Crystal record: Na2HgI4 (I-4)

Na2HgI4 was built from Ag2HgI4 (I-4) by replacing Ag by Na.

VASP relaxed the cell in r2SCAN, with PBE PAW potentials (Na_pv, I, Hg), a 520 eV cutoff, Gaussian smearing of 0.02 eV. That geometry also served for the hybrid PBE0@PBE (GPAW). A copy was also relaxed with PBEsol (ABINIT) and PBE (GPAW).

Computing times, on virtual CPUs of a shared server
Method | k-points | One run
r2SCAN (VASP) | 5×5×5 | not given
r2SCAN (GPAW) | 5×5×5 | 5.5 min on 8 CPUs
PBEsol (ABINIT) | 5×5×5 | not given
PBE (GPAW) | 5×5×5 | 4.3 min on 2 CPUs
MS2 (GPAW) | 5×5×5 | 8.7 min on 4 CPUs
PBE0@PBE (GPAW) | 3×3×3 | 97 s on 4 CPUs
One run is the wall time to compute the 7-atom cell from scratch, at fixed geometry with those k-points, plus any analysis of its bands, orbitals and charges, which differs between methods.

Spin-orbit coupling is left out of the properties listed below, though the crystal holds Hg and I. The formation energy's elemental references include the I2 molecule.

{"space_group": "I-4 (No. 82)", "abc_angstrom": [6.801, 6.801, 13.297], "angles": [90, 90, 90], "sites": [["Na", "2d", 0.5, 0, 0.25], ["Na", "2b", 0, 0, 0.5], ["I", "8g", 0.2138, 0.2552, 0.1291], ["Hg", "2a", 0, 0, 0]]}

Na has 4 I at 3.06 to 3.08 Å; Hg has 4 I at 2.84 Å.

Band gap (eV): r2SCAN gives 2.65, PBE0@PBE gives 3.95, PBEsol gives 2.21, PBE gives 2.27
Formation energy (eV/atom): r2SCAN gives −1.080, PBEsol gives −0.978, PBE gives −0.969
Volume per atom (Å³): r2SCAN gives 43.93, PBEsol gives 41.84, PBE gives 46.76
Harmonic-mean electron mass (m_e): r2SCAN gives 0.552, PBE gives 0.528
Harmonic-mean hole mass (m_e): r2SCAN gives 1.00

In r2SCAN the gap is direct; the valence edge is mainly I p; the conduction edge is mainly Hg s and I p. Local-orbital revPBE+D3(BJ) in the program SIESTA has no result, as it relaxes the crystal to another structure. The machine-learned potential PET-OMat-S+D3(BJ) has no result, as it relaxes the crystal to another structure.